Orthorhombic Zr2Ta2SiGe from first principles

This crystal was derived from ZrTaGe (I4/mmm) by replacing 50% of the Ge by Si in an ordered pattern.

r2SCAN: meta-GGA DFT, gave the structure
HSE06: hybrid DFT, relaxed for itself
PBEsol: plane-wave DFT, relaxed for itself
PET-MAD-S 1.6: machine-learned potential, relaxed for itself

Computing times, on virtual CPUs of a shared AMD EPYC server
Method | k-points | One run
r2SCAN | 6×6×6 | 98 s on 1 CPU
PBEsol | 6×6×6 | 54 s on 1 CPU
r2SCAN+D3(BJ)-ATM | 6×6×6 | 55 s on 1 CPU
HSE06 | 6×6×6 | 92 s on 8 CPUs
HSE12s | 6×6×6 | 64 s on 8 CPUs
PET-MAD-S 1.6 | n/a | under 1 s on 1 CPU
One run is the wall time to compute the 12-atom cell from scratch, at fixed geometry with those k-points, plus any analysis of its bands, orbitals and charges, which differs between methods.

HSE06 tends to make a metal's bands too wide and its moments too large, so a GGA is often nearer to measurement. The density of states is a broadened average over interpolated bands, and can be 20% or more from the value at the Fermi level itself.

data_Zr2Ta2SiGe
_symmetry_space_group_name_H-M 'Cmcm'
_symmetry_Int_Tables_number 63
_cell_length_a 5.455
_cell_length_b 14.833
_cell_length_c 5.456
_cell_angle_alpha 90
_cell_angle_beta 90
_cell_angle_gamma 90
loop_
_atom_site_label
_atom_site_fract_x
_atom_site_fract_y
_atom_site_fract_z
Si1 0 0.1184 0.25
Ge1 0 0.3846 0.25
Zr1 0 0.0718 0.75
Zr2 0 0.5742 0.25
Ta1 0.25 0.25 0

Property | r2SCAN | HSE06 | PBEsol | PET-MAD-S 1.6
Formation energy (eV/atom) | −0.743 | −0.790 | −0.735 | −0.731
Volume per atom (Å³) | 18.39 | 18.30 | 17.97 | 18.44
Bulk modulus (GPa) | n/a | n/a | 164 | n/a
Density of states within 0.4 eV of E_F (states/eV per atom) | 0.47 | 0.39 | 0.51 | n/a
Shear modulus (GPa) | n/a | n/a | 71 | n/a
Debye temperature from elasticity (K) | n/a | n/a | 341 | n/a

It has no band gap in r2SCAN, and the states at the Fermi level are mainly Ta d and Zr d. It has none in HSE06 or HSE12s either.

At 0 K, PET-MAD-S 1.6 finds it unstable, with imaginary vibration at the zone centre (down to 36i cm⁻¹).